Relaxed structures: SiSn

One point defect at a time was put into SiSn: Si vacancy (next to 4 Sn); Sn vacancy (next to 3 Si and 1 Sn). The perfect cell has 32 atoms. Its lattice was held, and the atoms relaxed.

SiSn (R-3m), relaxed in PBEsol (VASP):
{"group": "R-3m", "cell": {"a": 4.241, "c": 41.48}, "sites": [["Si", "6c", 0, 0, 0.0282], ["Si", "6c", 0, 0, 0.2216], ["Sn", "6c", 0, 0, 0.2842], ["Sn", "6c", 0, 0, 0.4659]]}

A neutral Si vacancy (next to 4 Sn) in SiSn (R-3m), 32-atom cell, relaxed in PBEsol (VASP):
{"group": "R3m", "cell": {"a": 8.481, "c": 41.48}, "sites": [["Si", "3a", 0, 0, 0.2799], ["Si", "3a", 0, 0, 0.4715], ["Si", "3a", 0, 0, 0.528], ["Si", "9b", 0.0001, 0.5, 0.2791], ["Si", "9b", 0.0042, 0.5021, 0.5266], ["Si", "9b", 0.0084, 0.5042, 0.4696], ["Si", "9b", 0.1695, 0.3389, 0.0543], ["Sn", "3a", 0, 0, 0.036], ["Sn", "3a", 0, 0, 0.2152], ["Sn", "3a", 0, 0, 0.7729], ["Sn", "3a", 0, 0, 0.9673], ["Sn", "9b", 0.0016, 0.5008, 0.7835], ["Sn", "9b", 0.1667, 0.3334, 0.5495], ["Sn", "9b", 0.1683, 0.3366, 0.3016], ["Sn", "9b", 0.1839, 0.3677, 0.3718]]}

A neutral Sn vacancy (next to 3 Si and 1 Sn) in SiSn (R-3m), 32-atom cell, relaxed in PBEsol (VASP):
{"group": "R3m", "cell": {"a": 8.481, "c": 41.48}, "sites": [["Si", "3a", 0, 0, 0.2792], ["Si", "3a", 0, 0, 0.47], ["Si", "3a", 0, 0, 0.5275], ["Si", "3a", 0, 0, 0.7203], ["Si", "9b", 0.042, 0.521, 0.7178], ["Si", "9b", 0.1671, 0.3342, 0.8613], ["Si", "9b", 0.1671, 0.3342, 0.8047], ["Si", "9b", 0.1675, 0.335, 0.6137], ["Sn", "3a", 0, 0, 0.2167], ["Sn", "3a", 0, 0, 0.7832], ["Sn", "3a", 0, 0, 0.971], ["Sn", "9b", 0, 0.5, 0.9677], ["Sn", "9b", 0.004, 0.502, 0.781], ["Sn", "9b", 0.0083, 0.5042, 0.0362], ["Sn", "9b", 0.1677, 0.3355, 0.5501]]}
